Computed properties of HfRhSi (P-62m)

This crystal was modelled from HfRhGe (P-62m) by replacing Ge by Si.

How was it computed?
VASP relaxed the cell in r2SCAN, with PBE PAW potentials (Si, Rh_pv, Hf_pv), a 500 eV cutoff, Gaussian smearing of 0.1 eV. That geometry also served for LDA (GPAW). A copy was also relaxed with PBE (VASP) and the machine-learned potential MACE-MPA-0.

Computing times, on virtual CPUs of a shared server
Method | k-points | One run
r2SCAN (VASP) | 6×6×8 | not given
r2SCAN (GPAW) | 6×6×8 | 2.6 min on 6 CPUs
PBE (VASP) | 6×6×8 | not given
LDA (GPAW) | 6×6×8 | 1.9 min on 2 CPUs
SCAN (VASP) | 6×6×8 | not given
MACE-MPA-0 | n/a | under 1 s on 1 CPU
One run is the wall time to compute the 9-atom cell from scratch, at fixed geometry with those k-points, plus any analysis of its bands, orbitals and charges, which differs between methods.

The density of states is a broadened average over interpolated bands, and can be 20% or more from the value at the Fermi level itself.

What does the calculation predict?
Formation energy (eV/atom): r2SCAN gives −1.100, PBE gives −1.038, MACE-MPA-0 gives −1.047
Volume per atom (Å³): r2SCAN gives 15.57, PBE gives 15.82, MACE-MPA-0 gives 15.90
Bulk modulus (GPa): MACE-MPA-0 gives 191
Density of states within 0.4 eV of E_F (states/eV per atom): r2SCAN gives 0.49, PBE gives 0.57, LDA gives 0.55

It has no band gap in r2SCAN, and the states at the Fermi level are mainly Rh d and Hf d.

What is known of its stability?
At 0 K, MACE-MPA-0 finds no imaginary vibration in a supercell of 72 atoms.

Where are the atoms?
The crystal is hexagonal (P-62m). Its primitive cell in extended XYZ format, in Å:
9
Lattice="0 3.2218 -5.5803 0 3.2218 5.5803 3.896 0 0" pbc="T T T"
Si 0 3.222 -1.86
Si 0 3.222 1.86
Si 1.948 0 0
Rh 0 4.843 0
Rh 0 0.8 -1.386
Rh 0 0.8 1.386
Hf 1.948 2.755 0
Hf 1.948 1.844 -3.195
Hf 1.948 1.844 3.195